Relaxed structures: CdAl5

Films of CdAl5 with (001) faces were cut to different thicknesses. Each has the bulk's composition, and bare surfaces. Indices refer to the conventional cell of the ordered crystal (P2/m). On the cubic axes of the simpler crystal in which Al and Cd aren't told apart, (001) is of the type {111}. The in-plane lattice was held at the bulk's, and all atoms relaxed.

The (001) surface of CdAl5 (P2/m), 7.2 Å film, relaxed in PBE (Quantum ESPRESSO):
6
Lattice="5.119 0 0 0 2.8926 0 0 0 18.0103" pbc="T T F"
Al 3.213 0 6.512
Al 0.591 1.446 6.602
Al 4.915 0 9.005
Cd 2.356 1.446 9.005
Al 4.121 1.446 11.408
Al 1.499 0 11.498

The (001) surface of CdAl5 (P2/m), 14.4 Å film, relaxed in PBE (Quantum ESPRESSO):
12
Lattice="5.119 0 0 0 2.8926 0 0 0 25.2116" pbc="T T F"
Al 2.981 0 6.491
Al 0.389 1.446 6.563
Al 4.677 0 8.974
Cd 2.112 1.446 9.043
Al 4.011 1.446 11.367
Al 1.359 0 11.532
Al 3.148 0 13.68
Al 0.497 1.446 13.845
Al 4.95 0 16.238
Cd 2.395 1.446 16.169
Al 4.118 1.446 18.649
Al 1.526 0 18.72

The (001) surface of CdAl5 (P2/m), 21.6 Å film, relaxed in PBE (Quantum ESPRESSO):
18
Lattice="5.119 0 0 0 2.8926 0 0 0 32.4129" pbc="T T F"
Al 2.829 0 6.463
Al 0.229 1.446 6.574
Al 4.538 0 8.985
Cd 1.979 1.446 9.001
Al 3.82 1.446 11.373
Al 1.184 0 11.501
Al 2.962 0 13.692
Al 0.319 1.446 13.807
Al 4.711 0 16.206
Cd 2.152 1.446 16.206
Al 3.984 1.446 18.606
Al 1.341 0 18.721
Al 3.12 0 20.911
Al 0.484 1.446 21.04
Al 4.885 0 23.428
Cd 2.324 1.446 23.412
Al 4.075 1.446 25.839
Al 1.475 0 25.95
